Relaxed structures: BiSBr

The amount of Te in BiSBr was varied, by putting it in place of one Br atom in cells of 24 and 12 atoms. In each cell the atoms and the lattice relaxed.

Te substituting for Br in BiSBr (Pnma), 12.5% Te, spin-polarized, relaxed in PBE+D3(BJ) (GPAW):
24
Lattice="-8.1367 0 0 0 -0.0292 8.1951 4.0683 9.6858 -0.0349" pbc="T T T"
Br -5.084 6.449 0.005
Br -1.018 6.449 0.005
Bi -5.11 1.273 1.238
Bi -0.993 1.273 1.238
S 1.017 9.09 1.334
S -3.051 9.101 1.354
S -5.113 4.327 2.681
S -0.99 4.327 2.681
Bi -3.051 6.129 2.875
Bi 1.017 6.181 2.897
Br -7.12 1.633 4.028
Br -3.051 1.646 4.049
Br -1.043 8.021 4.131
Br 3.077 8.021 4.131
Bi -5.092 3.577 5.226
Bi -1.011 3.577 5.226
S -3.051 5.369 5.402
S 1.017 5.394 5.406
S -5.121 0.517 6.881
S -0.981 0.517 6.881
Bi -3.051 8.37 7.02
Bi 1.017 8.402 7.046
Te 1.017 3.154 8.042
Br -3.051 3.082 8.147

Te substituting for Br in BiSBr (Pnma), 25% Te, spin-polarized, relaxed in PBE+D3(BJ) (GPAW):
12
Lattice="-4.0237 0 0 0 0.072 -8.2706 0 -9.7166 0.0883" pbc="T T T"
Br -1.006 -3.204 -8.222
Bi -1.006 -8.385 -6.889
S -3.018 -0.567 -6.872
S -1.006 -5.329 -5.514
Bi -3.018 -3.478 -5.304
Br -3.018 -8.037 -4.118
Br -1.006 -1.602 -4.051
Bi -1.006 -6.075 -2.938
S -3.018 -4.247 -2.785
S -1.006 -9.147 -1.2
Bi -3.018 -1.278 -1.109
Te -3.018 -6.517 -0.091
